Relaxed structures: LaNbO4

In LaNbO4, every La atom was replaced by Sc, Ti, V or Lu. Each began in the structure of LaNbO4, and the atoms and the lattice relaxed within its symmetry.

LaNbO4 (Cmmm), unstable to distortion according to a learned potential, relaxed in PBE (VASP):
{"group": "Cmmm", "cell": {"a": 7.261, "b": 7.472, "c": 3.311}, "sites": [["La", "2a", 0, 0, 0], ["Nb", "2c", 0, 0.5, 0.5], ["O", "4h", 0.2324, 0, 0.5], ["O", "4i", 0, 0.3297, 0]]}

LaNbO4 (Cmmm), unstable to distortion according to a learned potential, relaxed in SCAN (VASP):
{"group": "Cmmm", "cell": {"a": 7.221, "b": 7.403, "c": 3.29}, "sites": [["La", "2a", 0, 0, 0], ["Nb", "2c", 0, 0.5, 0.5], ["O", "4h", 0.2331, 0, 0.5], ["O", "4i", 0, 0.3294, 0]]}

TiNbO4 (Cmmm), relaxed in PBE (VASP):
{"group": "Cmmm", "cell": {"a": 6.682, "b": 6.819, "c": 2.989}, "sites": [["Nb", "2c", 0, 0.5, 0.5], ["O", "4h", 0.1966, 0, 0.5], ["O", "4i", 0, 0.2959, 0], ["Ti", "2a", 0, 0, 0]]}

VNbO4 (Cmmm), spin-polarized, unstable to distortion according to a learned potential, relaxed in PBE (VASP):
{"group": "Cmmm", "cell": {"a": 6.624, "b": 6.73, "c": 3.002}, "sites": [["Nb", "2c", 0, 0.5, 0.5], ["O", "4h", 0.1973, 0, 0.5], ["O", "4i", 0, 0.3006, 0], ["V", "2a", 0, 0, 0]]}

LuNbO4 (Cmmm), unstable to distortion according to a learned potential, relaxed in PBE (VASP):
{"group": "Cmmm", "cell": {"a": 6.894, "b": 7.092, "c": 3.216}, "sites": [["Lu", "2a", 0, 0, 0], ["Nb", "2c", 0, 0.5, 0.5], ["O", "4h", 0.2166, 0, 0.5], ["O", "4i", 0, 0.3197, 0]]}

LuNbO4 (Cmmm), unstable to distortion according to a learned potential, relaxed in SCAN (VASP):
{"group": "Cmmm", "cell": {"a": 6.835, "b": 7.006, "c": 3.192}, "sites": [["Lu", "2a", 0, 0, 0], ["Nb", "2c", 0, 0.5, 0.5], ["O", "4h", 0.2162, 0, 0.5], ["O", "4i", 0, 0.3186, 0]]}

LuNbO4 (Cmmm), held on the lattice of LaNbO4, relaxed in PBE (VASP):
{"group": "Cmmm", "cell": {"a": 7.261, "b": 7.472, "c": 3.311}, "sites": [["Lu", "2a", 0, 0, 0], ["Nb", "2c", 0, 0.5, 0.5], ["O", "4h", 0.2191, 0, 0.5], ["O", "4i", 0, 0.3272, 0]]}
